Computed properties of MgSn4S2Te3 (I4/mmm)

This crystal was derived from PbSn4S2Te3 (I4/mmm; itself made from PbSn4Te5 by substitution) by replacing Pb by Ge, then replacing Ge by Mg.

Method
Our DFT code relaxed the cell in r2SCAN, with our DFT code's soft PAW datasets, plane waves to 500 eV, Gaussian smearing of 0.1 eV. That geometry also served for the hybrid HSE06 (our DFT code). A copy was also relaxed with PBEsol (our DFT code).

Computing times, on virtual CPUs of a shared AMD EPYC server
Method | k-points | One run
r2SCAN (our DFT code) | 7×7×7 | 1.8 min on 1 CPU
r2SCAN (VASP) | 7×7×7 | not given
PBEsol (our DFT code) | 7×7×7 | 69 s on 1 CPU
r2SCAN+SOC (our DFT code) | 7×7×7 | 86 s on 4 CPUs
HSE06 (our DFT code) | 4×4×4 | 69 s on 4 CPUs
r2SCANh (our DFT code) | 4×4×4 | 60 s on 4 CPUs
One run is the wall time to compute the 10-atom cell from scratch, at fixed geometry with those k-points, plus any analysis of its bands, orbitals and charges, which differs between methods.

A machine-learned potential finds that this structure, once disturbed, distorts and gains at least 46 meV per atom. Spin-orbit coupling is left out of the properties listed below, though the crystal holds Te. The formation energy's elemental references include the S8 molecule.

Structure
The crystal is tetragonal (I4/mmm). Its primitive cell in POSCAR format:
MgSn4S2Te3
1.0
0 -4.322 0
-4.322 0 0
2.161 -2.161 -15.1974
S Sn Te Mg
2 4 3 1
Direct
0.0884 0.9116 0.8232
0.9116 0.0884 0.1768
0.4033 0.5967 0.1934
0.8058 0.1942 0.3885
0.1942 0.8058 0.6115
0.5967 0.4033 0.8066
0.5 0.5 0
0.2966 0.7034 0.4068
0.7034 0.2966 0.5932
0 0 0

Mg has 2 S at 2.69 and 4 Te at 3.06 Å.

Properties
Band gap (eV): r2SCAN gives 0.12, HSE06 gives 0.27, PBEsol gives 0.00
Formation energy (eV/atom): r2SCAN gives −0.410, PBEsol gives −0.414
Volume per atom (Å³): r2SCAN gives 28.39, PBEsol gives 27.19
Highest TO phonon at Γ (cm⁻¹): PBEsol gives 190

Stability
At 0 K, PBEsol finds it unstable, with imaginary vibration at the zone centre (down to 88i cm⁻¹).